Trigonal Ba2SrIn2 from first principles

The starting structure is a calculated one from the Alexandria database (agm003399934).

Structure relaxed by r2SCAN in our DFT code. Relaxed separately: the hybrid HSE06 (our DFT code).

Computing times, on virtual CPUs of a shared AMD EPYC server
Method | k-points | One run
r2SCAN (our DFT code) | 7×7×5 | 40 s on 1 CPU
r2SCAN+D4 (our DFT code) | 7×7×5 | 60 s on 2 CPUs
HSE06 (our DFT code) | 6×6×4 | 36 s on 4 CPUs
HISS+SOC (our DFT code) | 6×6×4 | 2.8 min on 12 CPUs
One run is the wall time to compute the 5-atom cell from scratch, at fixed geometry with those k-points, plus any analysis of its bands, orbitals and charges, which differs between methods.

The plasma energy is the unscreened one, from the bands' slopes on the Fermi surface, which was sampled on a fine grid of its own, and not on the k-mesh. It is not the plasmon's energy, which is shifted by transitions between bands. Among metals that have been measured, Drude fits to optical data mostly come within 10% of such values for simple and noble metals. They are up to about 40% lower for transition metals and their compounds, and lower still for strongly correlated ones. The mean over directions is a root mean square. The product ρλ of resistivity and mean free path follows from the Fermi surface alone, which was sampled on a fine grid of its own, and not on the k-mesh. It assumes one mean free path λ for all electrons, and gives neither ρ nor λ by itself. The smaller it is, the less resistivity a thin film's or wire's surfaces add. As a guide to real films it is rough: among metals that have been measured, fits to resistivity against thickness match it for some, and are larger for most, at times tenfold. The mean over directions is a harmonic one. HSE06 tends to make a metal's bands too wide and its moments too large, so a GGA is often nearer to measurement.

Property | r2SCAN | HSE06
Formation energy (eV/atom) | −0.438 | −0.366
Volume per atom (Å³) | 42.92 | 43.55
Drude plasma energy (mean over directions), in eV | 1.88 | n/a
Resistivity times mean free path, ρλ (mean over directions), in 10⁻¹⁶ Ω m² | 52.2 | n/a

It has no band gap in r2SCAN, and the states at the Fermi level are mainly In p and Ba d. It has none in HSE06 or HISS+SOC either. Local-orbital LDA in the program SIESTA disagrees on the volume per atom, giving 38.67 Å³.

At 0 K, r2SCAN finds no imaginary vibration in a supercell of 40 atoms.

The crystal is trigonal (P-3m1). Its primitive cell in extended XYZ format, in Å:
5
Lattice="5.7598 0 0 -2.8799 4.9881 0 0 0 7.4699" pbc="T T T"
Sr 0 0 0
In 0 3.325 6.424
In 2.88 1.663 1.046
Ba 0 3.325 2.528
Ba 2.88 1.663 4.942